Computed properties of TaV2N3 (P4/mmm)

TaV2N3 was built from NbO (Pm-3m) by replacing O by N, then replacing 33.3% of the Nb by Ta in an ordered pattern, then replacing Nb by V.

Method
We optimised the atoms and lattice with plane-wave PBEsol in our DFT code, keeping the symmetry. For comparison we relaxed it with the hybrid HSE06 (our DFT code), the machine-learned potential MACE-MPA-0 and MS1 (VASP).

Computing times, on virtual CPUs of a shared AMD EPYC server
Method | k-points | One run
PBEsol (our DFT code) | 9×9×9 | 18 s on 1 CPU
r2SCAN (our DFT code) | 9×9×9 | 14 s on 1 CPU
MS1 (VASP) | 9×9×9 | not given
HSE06 (our DFT code) | 7×7×7 | 36 s on 2 CPUs
RPA@r2SCAN (VASP) | n/a | not given
MACE-MPA-0 | n/a | under 1 s on 1 CPU
PBEsol+DMFT (w2dynamics) | 14×14×14 | not given
One run is the wall time to compute the 6-atom cell from scratch, at fixed geometry with those k-points, plus any analysis of its bands, orbitals and charges, which differs between methods. The RPA's time for a cell covers about twenty starts of its program, on the primitive cell and several k-meshes, which count as one run. DMFT's k-points and times are for primitive cells, which can have fewer atoms, and one run covers its bands and all the iterations of its loop.

A machine-learned potential finds that this structure, once disturbed, distorts and gains at least 11 meV per atom. HSE06 tends to make a metal's bands too wide and its moments too large, so a GGA is often nearer to measurement. MS1 is a meta-GGA “made simple”, with one fitted parameter. The density of states is a broadened average over interpolated bands, and can be 20% or more from the value at the Fermi level itself.

Structure
Tetragonal, P4/mmm (No. 123), with a = 4.096 Å, c = 3.873 Å
N 1b (0, 0, 1/2), 2f (0, 1/2, 0)
Ta 1c (1/2, 1/2, 0)
V 2e (0, 1/2, 1/2)

Properties
Property | PBEsol | HSE06 | MACE-MPA-0 | MS1
Formation energy (eV/atom) | −0.677 | −0.551 | −0.674 | −0.528
Volume per atom (Å³) | 10.83 | 10.81 | 11.11 | 11.01
Bulk modulus (GPa) | 288 | 302 | 254 | n/a
Density of states at E_F (states/eV per atom) | 0.78 | 0.45 | n/a | 0.71
Shear modulus (GPa) | 101 | 100 | 114 | n/a
Debye temperature from elasticity (K) | 528 | 525 | 559 | n/a
Highest phonon at Γ (cm⁻¹) | 689 | 707 | 512 | n/a

It has no band gap in PBEsol, and the states at the Fermi level are mainly V d and N p. It has none in HSE06 either. Dynamical mean-field theory (PBEsol+DMFT in w2dynamics; U = 5.8 eV and J = 0.64 eV on V d; a static U of 6 eV on N p) describes the paramagnet at 600 K. Such results depend on U and J, and some true Mott insulators stay metals. The paramagnet is a Fermi liquid. It has a mass enhancement of 1.2 and no large unscreened d moment.

Stability
At 0 K, PBEsol finds no imaginary vibration at the zone centre, though r2SCAN in our DFT code finds it unstable, with imaginary vibration at the zone centre (down to 148i cm⁻¹). The RPA's numerical error is about 5 meV per atom in a crystal with a clear gap and 15 in one without, or at times three times that, so it doesn't resolve smaller differences. In RPA@r2SCAN (VASP), at the PBEsol geometry and so with some strain energy, this crystal's formation energy from the elements is −0.519 eV/atom.